Relaxed structures: Ti2TaWAl8

A uniaxial stress strained Ti2TaWAl8 along [100]. Positive strain is tensile. Indices refer to the conventional cell of the ordered crystal (Imm2). The atoms and the rest of the lattice relaxed, so that the only stress is the imposed one.

Ti2TaWAl8 (Imm2), -0.75% uniaxial strain along [100], relaxed in PBEsol (VASP):
{"group": "Imm2", "cell": {"a": 3.855, "b": 7.899, "c": 12.13}, "sites": [["Al", "2a", 0, 0, 0.4953], ["Al", "2b", 0, 0.5, 0.5026], ["Al", "4d", 0, 0.2488, 0.9988], ["Al", "4d", 0, 0.2491, 0.6743], ["Al", "4d", 0, 0.2527, 0.3264], ["Ta", "2b", 0, 0.5, 0.1523], ["Ti", "2a", 0, 0, 0.1583], ["Ti", "2b", 0, 0.5, 0.8426], ["W", "2a", 0, 0, 0.85]]}

Ti2TaWAl8 (Imm2), +0.75% uniaxial strain along [100], relaxed in PBEsol (VASP):
{"group": "Imm2", "cell": {"a": 3.913, "b": 7.859, "c": 12.084}, "sites": [["Al", "2a", 0, 0, 0.4954], ["Al", "2b", 0, 0.5, 0.5022], ["Al", "4d", 0, 0.2488, 0.9988], ["Al", "4d", 0, 0.2488, 0.6748], ["Al", "4d", 0, 0.2529, 0.3261], ["Ta", "2b", 0, 0.5, 0.1521], ["Ti", "2a", 0, 0, 0.1579], ["Ti", "2b", 0, 0.5, 0.843], ["W", "2a", 0, 0, 0.8501]]}

Ti2TaWAl8 (Imm2), +1.5% uniaxial strain along [100], relaxed in PBEsol (VASP):
{"group": "Imm2", "cell": {"a": 3.943, "b": 7.84, "c": 12.061}, "sites": [["Al", "2a", 0, 0, 0.4954], ["Al", "2b", 0, 0.5, 0.5019], ["Al", "4d", 0, 0.2487, 0.675], ["Al", "4d", 0, 0.2487, 0.9987], ["Al", "4d", 0, 0.2532, 0.3261], ["Ta", "2b", 0, 0.5, 0.1521], ["Ti", "2a", 0, 0, 0.1578], ["Ti", "2b", 0, 0.5, 0.8431], ["W", "2a", 0, 0, 0.8501]]}

Ti2TaWAl8 (Imm2), +1.5% uniaxial strain along [100], other dimensions held, relaxed in PBEsol (VASP):
{"group": "Imm2", "cell": {"a": 3.943, "b": 7.879, "c": 12.106}, "sites": [["Al", "2a", 0, 0, 0.4953], ["Al", "2b", 0, 0.5, 0.502], ["Al", "4d", 0, 0.2484, 0.6751], ["Al", "4d", 0, 0.2487, 0.9987], ["Al", "4d", 0, 0.2535, 0.326], ["Ta", "2b", 0, 0.5, 0.1519], ["Ti", "2a", 0, 0, 0.1579], ["Ti", "2b", 0, 0.5, 0.843], ["W", "2a", 0, 0, 0.8503]]}
